Relaxed structures: ZrSnS4

Hydrostatic pressure was applied to ZrSnS4. The atoms and the lattice relaxed at each pressure.

ZrSnS4 (P2/m), at 0.5 GPa, relaxed in PBE+D3(BJ) (GPAW):
{"group": "P2/m", "cell": {"a": 5.655, "b": 3.631, "c": 6.384, "beta": 91.98}, "sites": [["S", "2m", 0.2588, 0, 0.671], ["S", "2n", 0.261, 0.5, 0.1666], ["Sn", "1f", 0, 0.5, 0.5], ["Zr", "1a", 0, 0, 0]]}

ZrSnS4 (P2/m), at 1 GPa, relaxed in PBE+D3(BJ) (GPAW):
{"group": "P2/m", "cell": {"a": 5.607, "b": 3.624, "c": 6.369, "beta": 91.98}, "sites": [["S", "2m", 0.2611, 0, 0.671], ["S", "2n", 0.2636, 0.5, 0.1665], ["Sn", "1f", 0, 0.5, 0.5], ["Zr", "1a", 0, 0, 0]]}

ZrSnS4 (P2/m), at 1.5 GPa, relaxed in PBE+D3(BJ) (GPAW):
{"group": "P2/m", "cell": {"a": 5.567, "b": 3.617, "c": 6.353, "beta": 91.99}, "sites": [["S", "2m", 0.2631, 0, 0.671], ["S", "2n", 0.2658, 0.5, 0.1665], ["Sn", "1f", 0, 0.5, 0.5], ["Zr", "1a", 0, 0, 0]]}

ZrSnS4 (P2/m), at 2 GPa, relaxed in PBE+D3(BJ) (GPAW):
{"group": "P2/m", "cell": {"a": 5.527, "b": 3.611, "c": 6.341, "beta": 91.97}, "sites": [["S", "2m", 0.2649, 0, 0.6712], ["S", "2n", 0.2678, 0.5, 0.1664], ["Sn", "1f", 0, 0.5, 0.5], ["Zr", "1a", 0, 0, 0]]}
